Relaxed structures: ZnTiO3

In ZnTiO3, every Ti atom was replaced by Zr, Mo or Hf. Each began in the structure of ZnTiO3, and the atoms and the lattice relaxed within its symmetry.

ZnTiO3 (R3c), relaxed in PBEsol (VASP):
{"group": "R3c", "cell": {"a": 5.078, "c": 13.729}, "sites": [["O", "18b", 0.0104, 0.3773, 0.0495], ["Ti", "6a", 0, 0, 0.2797], ["Zn", "6a", 0, 0, 0.4997]]}

ZnTiO3 (R3c), relaxed in CAM-B3LYP (VASP):
{"group": "R3c", "cell": {"a": 5.087, "c": 13.77}, "sites": [["O", "18b", 0.0084, 0.3778, 0.0495], ["Ti", "6a", 0, 0, 0.2788], ["Zn", "6a", 0, 0, 0.0006]]}

ZnZrO3 (R3c), relaxed in PBEsol (VASP):
{"group": "R3c", "cell": {"a": 5.293, "c": 14.357}, "sites": [["O", "18b", 0.0091, 0.3101, 0.3818], ["Zn", "6a", 0, 0, 0.5], ["Zr", "6a", 0, 0, 0.2824]]}

ZnMoO3 (R3c), relaxed in r2SCAN (VASP):
{"group": "R3c", "cell": {"a": 5.265, "c": 13.48}, "sites": [["Mo", "6a", 0, 0, 0.2856], ["O", "18b", 0.0366, 0.3334, 0.3689], ["Zn", "6a", 0, 0, 0.0357]]}

ZnHfO3 (R3c), relaxed in CAM-B3LYP (VASP):
{"group": "R3c", "cell": {"a": 5.285, "c": 14.351}, "sites": [["Hf", "6a", 0, 0, 0.2848], ["O", "18b", 0.0161, 0.3674, 0.0452], ["Zn", "6a", 0, 0, 0.0074]]}

ZnZrO3 (R3c), held on the lattice of ZnTiO3, relaxed in PBEsol (VASP):
{"group": "R3c", "cell": {"a": 5.078, "c": 13.729}, "sites": [["O", "18b", 0.0053, 0.3028, 0.615], ["Zn", "6a", 0, 0, 0.005], ["Zr", "6a", 0, 0, 0.2221]]}

ZnZrO3 (R3c), held on the lattice of ZnTiO3, relaxed in r2SCAN (VASP):
{"group": "R3c", "cell": {"a": 5.093, "c": 13.748}, "sites": [["O", "18b", 0.0353, 0.3629, 0.0518], ["Zn", "6a", 0, 0, 0.4947], ["Zr", "6a", 0, 0, 0.2778]]}
